Li6NO5I (F-43m)

This crystal was derived from Li6PO5Cl (F-43m) by replacing Cl by I, then replacing P by N.

The geometry is from r2SCAN (our DFT code, 500 eV cutoff) under symmetry constraints. Single-point runs followed with the hybrid HSE06 (our DFT code). Values from PBEsol (our DFT code) follow a separate relaxation.

Computing times, on virtual CPUs of a shared AMD EPYC server
Method | k-points | One run
r2SCAN (our DFT code) | 5×5×5 | 24 s on 1 CPU
PBEsol (our DFT code) | 5×5×5 | 14 s on 1 CPU
r2SCAN+D3(BJ)-ATM (our DFT code) | 5×5×5 | 34 s on 1 CPU
DD-r2SCANH (VASP) | 3×3×3 | not given
HSE06 (our DFT code) | 3×3×3 | 35 s on 1 CPU
RPA@r2SCAN (VASP) | n/a | not given
HSE06+BSE (VASP) | 5×5×5 | not given
One run is the wall time to compute the 13-atom cell from scratch, at fixed geometry with those k-points, plus any analysis of its bands, orbitals and charges, which differs between methods. One run of DD-r2SCANH (VASP) leaves out the run for its permittivity. Semilocal runs correct the energies, forces and stresses of HSE06 (our DFT code) for a coarse k-mesh, and a single run's time leaves them out. The time of a method with +BSE in its name includes its semilocal bands and screening, but not the run whose gap it borrows. The RPA's time for a cell covers about twenty starts of its program, on the primitive cell and several k-meshes, which count as one run.

Spin-orbit coupling is left out of the properties listed below, though the crystal holds I. The formation energy's elemental references include the I2 molecule. The HSE06 k-mesh is coarse, which can put its gap about 0.05 eV off.

The crystal is cubic (F-43m). Its primitive cell in extended XYZ format, in Å:
13
Lattice="0 4.1275 4.1275 4.1275 0 4.1275 4.1275 4.1275 0" pbc="T T T"
Li 1.879 4.127 4.127
Li 4.127 6.376 4.127
Li 6.376 4.127 4.127
Li 4.127 1.879 4.127
Li 4.127 4.127 6.376
Li 4.127 4.127 1.879
O 0 0 0
O 2.865 2.865 2.865
O 2.865 5.39 5.39
O 5.39 5.39 2.865
O 5.39 2.865 5.39
N 2.064 2.064 2.064
I 6.191 6.191 6.191

Li has 2 I at 2.92 and 3 O at 1.88 to 2.04 Å; N has 4 O at 1.39 Å.

Property | r2SCAN | HSE06 | PBEsol
Band gap (eV) | 4.70 | 5.88 | 4.24
Formation energy (eV/atom) | −1.481 | n/a | −1.449
Volume per atom (Å³) | 10.82 | n/a | 10.72
Mean static permittivity | 7.9 | n/a | 8.3
Bulk modulus (GPa) | n/a | n/a | 59
Harmonic-mean electron mass (m_e) | 0.882 | 0.940 | 0.933

In r2SCAN the gap is nearly direct; the valence edge is mainly O p and I p. The hybrid DD-r2SCANH in the program VASP disagrees on the band gap, giving 7.50 eV. Excitons were added by the Bethe-Salpeter equation (HSE06+BSE, in VASP), on r2SCAN bands moved rigidly to the gap of HSE06. In tests, such excitons' binding energies lay 10 to 90% above those of published calculations. The ions are held still. In a polar crystal their screening weakens the real binding, at times severalfold if it is well under 1 eV. The equation's k-mesh and limited bands can put its refractive index 5% off, or 10% near the absorption edge. HSE06's gap is often 1 to 3 eV too narrow in a wide-gap crystal, and about 1 eV in a thin film, which puts the excitons too low by as much, and an index up to 15% too high. In HSE06+BSE, the lowest direct exciton's binding energy is 1.11 eV, the lowest bright exciton's energy is 5.07 eV and the mean refractive index at 589 nm is 1.83. The binding energy counts from the smallest direct gap, and that exciton is dark or weak. The cohesive energies that follow leave out zero-point motion and spin-orbit coupling. Auxiliary-field quantum Monte Carlo (AFQMC, in our DFT code with VASP) gives a cohesive energy of 3.79 ± 0.06 eV/atom at the r2SCAN geometry, while PBEsol gives 4.04, r2SCAN gives 3.73, Hartree-Fock gives 2.14 and the RPA on Hartree-Fock's orbitals gives 3.40.

At 0 K, r2SCAN finds no imaginary vibration at the zone centre. The RPA's numerical error is about 5 meV per atom in a crystal with a clear gap and 15 in one without, or at times three times that, so it doesn't resolve smaller differences. In RPA@r2SCAN (VASP), at the r2SCAN geometry, this crystal's formation energy from the elements is −1.505 eV/atom.